Computed properties of Os4Sb4TeS3 (P1)

Os4Sb4TeS3 was modelled from OsSbTe (P21/c) by replacing 75% of the Te by S in an ordered pattern.

How was it computed?
The geometry is from HSE06 (VASP, 450 eV cutoff). Values from r2SCAN (VASP) and the machine-learned potential PET-MAD-S 1.6 follow a separate relaxation.

Computing times, on virtual CPUs of a shared Intel Xeon server
Method | k-points | One run
HSE06 (VASP) | 3×3×3 | 14 min on 16 CPUs
r2SCAN (VASP) | 5×4×4 | 2.7 min on 4 CPUs
MS-PBEl (VASP) | 5×4×4 | 4.3 min on 2 CPUs
B3LYP (VASP) | 3×2×3 | 7.7 min on 8 CPUs
PET-MAD-S 1.6 | n/a | under 1 s on 1 CPU
One run is the wall time to compute the 12-atom cell from scratch, at fixed geometry with those k-points, plus any analysis of its bands, orbitals and charges, which differs between methods. Semilocal runs correct the energies, forces and stresses of HSE06 (VASP) for a coarse k-mesh, and a single run's time leaves them out.

Spin-orbit coupling is left out of the properties listed below, though the crystal holds Os, Sb and Te. The formation energy's elemental references include the S8 molecule. The HSE06 k-mesh is coarse, which can put its gap about 0.05 eV off.

What does the calculation predict?
Property | Method and value
Band gap (eV) | HSE06 gives 1.71, r2SCAN gives 1.12
Formation energy (eV/atom) | HSE06 gives −0.316, r2SCAN gives −0.252, PET-MAD-S 1.6 gives −0.252
Volume per atom (Å³) | HSE06 gives 19.28, r2SCAN gives 19.70, PET-MAD-S 1.6 gives 19.80
Bulk modulus (GPa) | PET-MAD-S 1.6 gives 139

In HSE06 the gap is indirect; the conduction edge is mainly Os d.

What is known of its stability?
At 0 K, PET-MAD-S 1.6 finds no imaginary vibration at the zone centre. Its HSE06 energy of mixing from OsSbTe and OsSbS in the P21/c structure is +52 meV/atom.

Where are the atoms?
Triclinic, P1 (No. 1), with a = 6.250 Å, b = 6.305 Å, c = 6.339 Å, α = 67.9°, β = 88.8°, γ = 89.0°
Sb (0.628, 0.348, 0.875), (0.369, 0.651, 0.125), (0.144, 0.637, 0.616), (0.869, 0.354, 0.376)
S (0.130, 0.151, 0.183), (0.629, 0.855, 0.319), (0.368, 0.146, 0.681)
Te (0.867, 0.845, 0.817)
Os (0.487, 0.208, 0.303), (0.499, 0.793, 0.691), (0.992, 0.796, 0.210), (0.018, 0.216, 0.805)